Relaxed structures: Mg8Ag2In

Films of Mg8Ag2In with (010) faces were cut to different thicknesses. Each has the bulk's composition, and bare surfaces. Indices refer to the conventional cell of the ordered crystal (Imm2). The in-plane lattice was held at the bulk's, and all atoms relaxed.

Mg8Ag2In (Imm2), relaxed in PBEsol:
{"group": "Imm2", "cell": {"a": 4.707, "b": 14.121, "c": 6.922}, "sites": [["Ag", "4d", 0, 0.3399, 0.5559], ["In", "2a", 0, 0, 0.5729], ["Mg", "2a", 0, 0, 0.9938], ["Mg", "2b", 0, 0.5, 0.7863], ["Mg", "4d", 0, 0.1646, 0.3108], ["Mg", "4d", 0, 0.2052, 0.8571], ["Mg", "4d", 0, 0.3816, 0.1586]]}

Mg8Ag2In (Imm2), relaxed in r2SCAN+D3(BJ):
{"group": "Imm2", "cell": {"a": 4.693, "b": 14.008, "c": 6.882}, "sites": [["Ag", "4d", 0, 0.3405, 0.5557], ["In", "2a", 0, 0, 0.5787], ["Mg", "2a", 0, 0, 0.999], ["Mg", "2b", 0, 0.5, 0.7892], ["Mg", "4d", 0, 0.1646, 0.3128], ["Mg", "4d", 0, 0.2032, 0.8549], ["Mg", "4d", 0, 0.3786, 0.152]]}

The (010) surface of Mg8Ag2In (Imm2), 7.1 Å film, relaxed in r2SCAN:
11
Lattice="4.7302 0 0 0 6.9427 0 0 0 18.8279" pbc="T T F"
Mg 2.365 2.52 6.499
Mg 2.365 5.604 7.14
Ag 0 3.819 7.272
Mg 0 1.02 7.6
In 2.365 0.601 9.414
Mg 2.365 3.476 9.414
Mg 0 5.529 9.414
Mg 0 1.02 11.228
Ag 0 3.819 11.556
Mg 2.365 5.604 11.688
Mg 2.365 2.52 12.329

The (010) surface of Mg8Ag2In (Imm2), 7.1 Å film, relaxed in PBEsol:
11
Lattice="4.7073 0 0 0 6.9222 0 0 0 18.8279" pbc="T T F"
Mg 2.354 2.529 6.461
Mg 2.354 5.578 7.115
Ag 0 3.815 7.272
Mg 0 1.051 7.632
In 2.354 0.553 9.414
Mg 2.354 3.434 9.414
Mg 0 5.492 9.414
Mg 0 1.051 11.196
Ag 0 3.815 11.556
Mg 2.354 5.578 11.713
Mg 2.354 2.529 12.367

The (010) surface of Mg8Ag2In (Imm2), 7.1 Å film, relaxed in r2SCAN+D3(BJ):
11
Lattice="4.6925 0 0 0 6.8824 0 0 0 18.8279" pbc="T T F"
Mg 2.346 2.487 6.496
Mg 2.346 5.565 7.127
Ag 0 3.794 7.276
Mg 0 1.005 7.606
In 2.346 0.59 9.414
Mg 2.346 3.449 9.414
Mg 0 5.481 9.414
Mg 0 1.005 11.222
Ag 0 3.794 11.552
Mg 2.346 5.565 11.7
Mg 2.346 2.487 12.332

The (010) surface of Mg8Ag2In (Imm2), 14.2 Å film, relaxed in r2SCAN:
22
Lattice="4.7302 0 0 0 6.9427 0 0 0 25.9263" pbc="T T F"
Mg 2.365 2.48 6.533
Mg 2.365 5.468 7.093
Ag 0 3.727 7.326
Mg 0 0.865 7.423
In 2.365 0.558 9.234
Mg 0 5.501 9.425
Mg 2.365 3.444 9.472
Mg 0 1.252 10.922
Ag 0 3.922 11.707
Mg 2.365 5.751 11.701
Mg 2.365 2.564 12.391
Mg 0 6.036 13.536
Ag 2.365 0.45 14.219
Mg 0 2.279 14.226
Mg 2.365 4.723 15.004
Mg 2.365 2.03 16.501
Mg 0 6.915 16.455
In 0 4.029 16.692
Mg 2.365 4.336 18.503
Ag 2.365 0.256 18.6
Mg 0 1.997 18.834
Mg 0 5.951 19.393

The (010) surface of Mg8Ag2In (Imm2), 14.2 Å film, relaxed in PBEsol:
22
Lattice="4.7073 0 0 0 6.9222 0 0 0 25.9263" pbc="T T F"
Mg 2.354 2.467 6.507
Mg 2.354 5.437 7.075
Mg 0 0.85 7.41
Ag 0 3.695 7.363
In 2.354 0.523 9.23
Mg 0 5.475 9.439
Mg 2.354 3.421 9.456
Mg 0 1.318 10.843
Ag 0 3.928 11.728
Mg 2.354 5.739 11.712
Mg 2.354 2.572 12.391
Mg 0 6.033 13.536
Ag 2.354 0.467 14.198
Mg 0 2.278 14.215
Mg 2.354 4.779 15.083
Mg 2.354 2.014 16.487
Mg 0 6.883 16.47
In 0 3.984 16.696
Mg 2.354 4.311 18.516
Ag 2.354 0.234 18.563
Mg 0 1.976 18.852
Mg 0 5.928 19.419

The (010) surface of Mg8Ag2In (Imm2), 14.2 Å film, relaxed in r2SCAN+D3(BJ):
22
Lattice="4.6925 0 0 0 6.8824 0 0 0 25.9263" pbc="T T F"
Mg 2.346 2.448 6.553
Mg 2.346 5.44 7.107
Ag 0 3.702 7.368
Mg 0 0.848 7.458
In 2.346 0.555 9.275
Mg 2.346 3.423 9.483
Mg 0 5.458 9.457
Mg 0 1.224 10.959
Ag 0 3.889 11.717
Mg 2.346 5.702 11.717
Mg 2.346 2.534 12.38
Mg 0 5.975 13.546
Ag 2.346 0.448 14.209
Mg 0 2.26 14.209
Mg 2.346 4.665 14.968
Mg 0 6.865 16.443
Mg 2.346 2.017 16.469
In 0 3.996 16.652
Mg 2.346 4.289 18.468
Ag 2.346 0.261 18.559
Mg 0 1.999 18.82
Mg 0 5.889 19.373

The (010) surface of Mg8Ag2In (Imm2), 21.3 Å film, relaxed in r2SCAN:
33
Lattice="4.7302 0 0 0 6.9427 0 0 0 33.0247" pbc="T T F"
Mg 2.365 2.348 6.667
Mg 2.365 5.424 6.997
Mg 0 0.569 7.19
Ag 0 3.645 7.541
In 2.365 0.455 9.308
Mg 2.365 3.647 9.449
Mg 0 5.566 9.62
Mg 0 1.929 10.04
Mg 2.365 5.669 11.81
Ag 0 3.918 11.89
Mg 2.365 2.174 12.157
Mg 0 6.083 13.608
Mg 0 2.206 14.171
Ag 2.365 0.385 14.336
Mg 2.365 4.446 14.639
Mg 0 0.035 16.512
Mg 2.365 2.075 16.512
In 0 4.082 16.512
Mg 2.365 4.446 18.386
Ag 2.365 0.385 18.688
Mg 0 2.206 18.853
Mg 0 6.083 19.417
Mg 2.365 2.174 20.867
Ag 0 3.918 21.134
Mg 2.365 5.669 21.215
Mg 0 1.929 22.985
Mg 0 5.566 23.405
Mg 2.365 3.647 23.576
In 2.365 0.455 23.716
Ag 0 3.645 25.484
Mg 0 0.569 25.834
Mg 2.365 5.424 26.028
Mg 2.365 2.348 26.358

The (010) surface of Mg8Ag2In (Imm2), 21.3 Å film, relaxed in PBEsol:
33
Lattice="4.7073 0 0 0 6.9222 0 0 0 33.0247" pbc="T T F"
Mg 2.354 2.343 6.605
Mg 2.354 5.37 7.046
Mg 0 0.603 7.258
Ag 0 3.561 7.588
In 2.354 0.438 9.29
Mg 2.354 3.526 9.448
Mg 0 5.494 9.614
Mg 0 1.787 10.244
Mg 2.354 5.648 11.781
Ag 0 3.923 11.92
Mg 2.354 2.211 12.233
Mg 0 6.174 13.527
Mg 0 2.247 14.202
Ag 2.354 0.419 14.369
Mg 2.354 4.536 14.679
Mg 0 0.041 16.512
Mg 2.354 2.116 16.512
In 0 4.095 16.512
Mg 2.354 4.536 18.345
Ag 2.354 0.419 18.656
Mg 0 2.247 18.822
Mg 0 6.174 19.498
Mg 2.354 2.211 20.791
Ag 0 3.923 21.105
Mg 2.354 5.648 21.244
Mg 0 1.787 22.781
Mg 0 5.494 23.411
Mg 2.354 3.526 23.576
In 2.354 0.438 23.735
Ag 0 3.561 25.436
Mg 0 0.603 25.767
Mg 2.354 5.37 25.979
Mg 2.354 2.343 26.42

The (010) surface of Mg8Ag2In (Imm2), 21.3 Å film, relaxed in r2SCAN+D3(BJ):
33
Lattice="4.6925 0 0 0 6.8824 0 0 0 33.0247" pbc="T T F"
Mg 2.346 2.316 6.722
Mg 2.346 5.378 7.048
Mg 0 0.551 7.268
Ag 0 3.622 7.609
In 2.346 0.444 9.366
Mg 2.346 3.615 9.502
Mg 0 5.519 9.692
Mg 0 1.903 10.108
Mg 2.346 5.628 11.849
Ag 0 3.883 11.943
Mg 2.346 2.145 12.196
Mg 0 6.039 13.632
Mg 0 2.191 14.197
Ag 2.346 0.384 14.371
Mg 2.346 4.399 14.635
Mg 0 0.05 16.512
Mg 2.346 2.076 16.512
In 0 4.064 16.512
Mg 2.346 4.399 18.389
Ag 2.346 0.384 18.654
Mg 0 2.191 18.827
Mg 0 6.039 19.392
Mg 2.346 2.145 20.829
Ag 0 3.883 21.081
Mg 2.346 5.628 21.176
Mg 0 1.903 22.916
Mg 0 5.519 23.332
Mg 2.346 3.615 23.523
In 2.346 0.444 23.659
Ag 0 3.622 25.416
Mg 0 0.551 25.757
Mg 2.346 5.378 25.976
Mg 2.346 2.316 26.303
